Relaxed structures: Cu2CdSiSe4

In Cu2CdSiSe4, one Cd atom in 4 was replaced by In or Bi. All runs used one cell of 32 atoms, in which the atoms and the lattice relaxed.

In substituting for Cd in Cu2CdSiSe4 (I-4), 1 in 4, relaxed in PBEsol (GPAW):
{"group": "I-4", "cell": {"a": 7.964, "c": 22.552}, "sites": [["Cd", "2a", 0, 0, 0], ["Cd", "2c", 0, 0.5, 0.25], ["Cd", "2d", 0, 0.5, 0.75], ["Cu", "4e", 0, 0, 0.2507], ["Cu", "4f", 0, 0.5, 0.0006], ["Cu", "8g", 0.2488, 0.7491, 0.1249], ["In", "2b", 0, 0, 0.5], ["Se", "8g", 0.004, 0.7686, 0.8165], ["Se", "8g", 0.0066, 0.2669, 0.0672], ["Se", "8g", 0.0068, 0.2712, 0.5683], ["Se", "8g", 0.0073, 0.7672, 0.3174], ["Si", "8g", 0.2466, 0.2479, 0.1263]]}

Bi substituting for Cd in Cu2CdSiSe4 (I-4), 1 in 4, relaxed in PBEsol (GPAW):
{"group": "I-4", "cell": {"a": 7.984, "c": 22.75}, "sites": [["Bi", "2b", 0, 0, 0.5], ["Cd", "2a", 0, 0, 0], ["Cd", "2c", 0, 0.5, 0.25], ["Cd", "2d", 0, 0.5, 0.75], ["Cu", "4e", 0, 0, 0.253], ["Cu", "4f", 0, 0.5, 0.001], ["Cu", "8g", 0.2435, 0.7496, 0.1263], ["Se", "8g", 0.003, 0.7719, 0.8147], ["Se", "8g", 0.0062, 0.2842, 0.5734], ["Se", "8g", 0.0081, 0.7653, 0.3177], ["Se", "8g", 0.0081, 0.2664, 0.0672], ["Si", "8g", 0.2448, 0.755, 0.8722]]}
